Trigonal Mg3Sc2O6 from first principles

This crystal was modelled from Mg3Ga2O6 (R3m; itself made from Zn3In2O6 by substitution) by replacing Ga by Sc.

Method
Structure relaxed by HSE06 in the program VASP. Also run on that structure: LAK (VASP). Relaxed separately: r2SCAN (VASP) and the machine-learned potential MACE-MPA-0.

Computing times, on virtual CPUs of a shared AMD EPYC server
Method | k-points | One run
HSE06 (VASP) | 4×4×4 | 24 min on 16 CPUs
r2SCAN (VASP) | 8×8×8 | 4.6 min on 4 CPUs
LAK (VASP) | 8×8×8 | 9.1 min on 2 CPUs
MACE-MPA-0 | n/a | under 1 s on 1 CPU
One run is the wall time to compute the 11-atom cell from scratch, at fixed geometry with those k-points, plus any analysis of its bands, orbitals and charges, which differs between methods. Semilocal runs correct the energies, forces and stresses of HSE06 (VASP) for a coarse k-mesh, and a single run's time leaves them out.

The HSE06 k-mesh is coarse, which can put its gap about 0.1 eV off.

Structure
The crystal is trigonal (R3m). Its primitive cell in fractional coordinates:
a, b, c = 3.35, 3.35, 13.887 Å; α, β, γ = 90°, 96.93°, 120°
O 0.8277 0.9139 0.7416
O 0.1696 0.0848 0.2544
O 0.3912 0.1956 0.5867
O 0.6237 0.8119 0.4356
O 0.6173 0.3086 0.9259
O 0.3806 0.6903 0.0709
Mg 0.5232 0.2616 0.7848
Mg 0.4759 0.738 0.2139
Mg 0.2647 0.1323 0.397
Sc 0.9999 0 0.9999
Sc 0.7263 0.8632 0.5895

Mg has 4 O at 1.94 to 2.02 Å.

Properties
Band gap (eV): HSE06 gives 4.18, r2SCAN gives 2.93, LAK gives 3.11
Formation energy (eV/atom): HSE06 gives −3.157, r2SCAN gives −3.293, MACE-MPA-0 gives −3.113
Volume per atom (Å³): HSE06 gives 12.15, r2SCAN gives 12.16, MACE-MPA-0 gives 12.48
Bulk modulus (GPa): MACE-MPA-0 gives 123
Harmonic-mean electron mass (m_e): r2SCAN gives 0.782
Harmonic-mean hole mass (m_e): r2SCAN gives 1.41

In HSE06 the gap is indirect; the valence edge is mainly O p.

Stability
At 0 K, MACE-MPA-0 finds no imaginary vibration in a supercell of 44 atoms.